Relaxed structures: YScGaN3

Biaxial strain was applied to YScGaN3 in the (0001) plane. Positive strain is tensile. The atoms and the rest of the lattice relaxed, so that the only stress is the imposed one.

YScGaN3 (P3m1), -0.75% biaxial strain in the (0001) plane, relaxed in PBEsol (Quantum ESPRESSO):
{"group": "P3m1", "cell": {"a": 3.207, "c": 7.716}, "sites": [["Ga", "1c", "2/3", "1/3", 0.6616], ["N", "1a", 0, 0, 0.5067], ["N", "1b", "1/3", "2/3", 0.8091], ["N", "1c", "2/3", "1/3", 0.1796], ["Sc", "1b", "1/3", "2/3", 0.3491], ["Y", "1a", 0, 0, 0.994]]}

YScGaN3 (P3m1), -1.5% biaxial strain in the (0001) plane, relaxed in PBEsol (Quantum ESPRESSO):
{"group": "P3m1", "cell": {"a": 3.182, "c": 7.746}, "sites": [["Ga", "1c", "2/3", "1/3", 0.6615], ["N", "1a", 0, 0, 0.507], ["N", "1b", "1/3", "2/3", 0.8088], ["N", "1c", "2/3", "1/3", 0.1799], ["Sc", "1b", "1/3", "2/3", 0.3489], ["Y", "1a", 0, 0, 0.9939]]}

YScGaN3 (P3m1), -2.25% biaxial strain in the (0001) plane, relaxed in PBEsol (Quantum ESPRESSO):
{"group": "P3m1", "cell": {"a": 3.158, "c": 7.777}, "sites": [["Ga", "1c", "2/3", "1/3", 0.6613], ["N", "1a", 0, 0, 0.5073], ["N", "1b", "1/3", "2/3", 0.8086], ["N", "1c", "2/3", "1/3", 0.1802], ["Sc", "1b", "1/3", "2/3", 0.3487], ["Y", "1a", 0, 0, 0.9939]]}

YScGaN3 (P3m1), -2.25% biaxial strain in the (0001) plane, other dimensions held, relaxed in PBEsol (Quantum ESPRESSO):
{"group": "P3m1", "cell": {"a": 3.158, "c": 7.685}, "sites": [["Ga", "1c", "2/3", "1/3", 0.6611], ["N", "1a", 0, 0, 0.5074], ["N", "1b", "1/3", "2/3", 0.8084], ["N", "1c", "2/3", "1/3", 0.1804], ["Sc", "1b", "1/3", "2/3", 0.3491], ["Y", "1a", 0, 0, 0.9936]]}
